Relaxed structures: TiPd3

In TiPd3, a fraction x of the Pd atoms was replaced by Ni. Every composition used one cell of 8 atoms with 6 of these sites, and the atoms and the lattice relaxed.

Ti2NiPd5 (I4/mmm), relaxed in PBEsol (VASP):
{"group": "I4/mmm", "cell": {"a": 5.423, "c": 7.602}, "sites": [["Ni", "2b", 0, 0, 0.5], ["Pd", "2a", 0, 0, 0], ["Pd", "8f", 0.25, 0.25, 0.25], ["Ti", "4c", 0, 0.5, 0]]}

TiNi2Pd (P4/mmm), relaxed in PBEsol (VASP):
{"group": "P4/mmm", "cell": {"a": 3.688, "c": 3.637}, "sites": [["Ni", "2e", 0, 0.5, 0.5], ["Pd", "1c", 0.5, 0.5, 0], ["Ti", "1a", 0, 0, 0]]}

Ti2Ni5Pd (I4/mmm), relaxed in PBEsol (VASP):
{"group": "I4/mmm", "cell": {"a": 5.13, "c": 7.2}, "sites": [["Ni", "2a", 0, 0, 0], ["Ni", "8f", 0.25, 0.25, 0.25], ["Pd", "2b", 0, 0, 0.5], ["Ti", "4c", 0, 0.5, 0]]}

TiNi3 (Pm-3m), relaxed in r2SCAN (VASP):
{"group": "Pm-3m", "cell": {"a": 3.574}, "sites": [["Ni", "3c", 0, 0.5, 0.5], ["Ti", "1a", 0, 0, 0]]}
